Relaxed structures: Cd2AsP3

In Cd2AsP3, one Cd atom in 8 was replaced by Ga, Ag or In. All runs used one cell of 24 atoms, in which the atoms and the lattice relaxed.

Ga substituting for Cd in Cd2AsP3 (C2), 1 in 8, relaxed in PBEsol:
24
Lattice="-0.0751 -7.5142 4.5136 -0.0367 -7.5152 -4.5159 7.8054 0.058 4.4819" pbc="T T T"
P 1.942 -7.004 -2.866
P 0.583 -5.684 -1.741
Cd 3.771 -7.533 -1.129
As 1.867 -11.664 -0.586
As 1.937 -4.186 -0.561
Cd 0.077 -7.569 -0.008
P 4.389 -9.364 0.549
P 3.32 -5.655 0.61
As 5.771 -7.86 1.707
P 1.949 -6.984 1.734
Cd 3.895 -11.308 2.22
Cd 3.966 -3.742 2.213
P 7.148 -9.365 2.834
P 0.547 -5.667 2.801
Ga 3.794 -7.48 3.392
P 5.747 -10.669 3.916
P 5.803 -3.146 3.937
Cd 0.011 -7.581 4.489
P 4.376 -9.319 4.988
P 3.276 -5.665 5.047
Cd 7.601 -11.276 5.63
Cd 7.668 -3.756 5.623
As 5.767 -7.828 6.154
P 7.099 -9.351 7.317

Ag substituting for Cd in Cd2AsP3 (C2), 1 in 8, relaxed in PBEsol:
24
Lattice="-0.0202 -7.6163 4.4715 0.0148 -7.6177 -4.474 7.763 0.0035 4.443" pbc="T T T"
P 1.95 -7.043 -2.8
P 0.569 -5.73 -1.694
Cd 3.799 -7.665 -1.104
As 1.955 -11.863 -0.563
As 1.951 -4.226 -0.576
Cd 0.153 -7.683 -0.008
P 4.443 -9.552 0.513
P 3.334 -5.717 0.572
As 5.757 -8.033 1.696
P 1.995 -7.041 1.706
Cd 3.99 -11.522 2.166
Cd 3.974 -3.809 2.165
P 7.188 -9.525 2.788
P 0.568 -5.741 2.763
Ag 3.691 -7.724 3.38
P 5.808 -10.835 3.892
P 5.82 -3.231 3.88
Cd 0.064 -7.679 4.47
P 4.431 -9.479 4.951
P 3.313 -5.785 5.005
Cd 7.651 -11.477 5.582
Cd 7.66 -3.854 5.591
As 5.821 -8.022 6.118
P 7.187 -9.532 7.267

In substituting for Cd in Cd2AsP3 (C2), 1 in 8, relaxed in PBEsol:
24
Lattice="-0.0267 -7.5552 4.5631 0.0121 -7.554 -4.5611 7.8415 0.0068 4.5285" pbc="T T T"
P 1.978 -7.01 -2.858
P 0.6 -5.69 -1.755
Cd 3.835 -7.594 -1.135
As 1.948 -11.735 -0.588
As 1.958 -4.195 -0.57
Cd 0.048 -7.58 -0.039
P 4.508 -9.458 0.521
P 3.327 -5.691 0.584
As 5.92 -7.977 1.657
P 1.917 -6.994 1.674
Cd 3.984 -11.337 2.268
Cd 4.025 -3.857 2.268
P 0.57 -5.686 2.827
P 7.25 -9.469 2.864
In 3.846 -7.569 3.42
P 5.865 -10.781 3.964
P 5.874 -3.222 3.978
Cd 0.117 -7.626 4.517
P 4.503 -9.488 5.118
P 3.295 -5.652 5.174
Cd 7.726 -11.375 5.685
Cd 7.735 -3.818 5.691
As 5.858 -7.958 6.257
P 7.218 -9.467 7.405
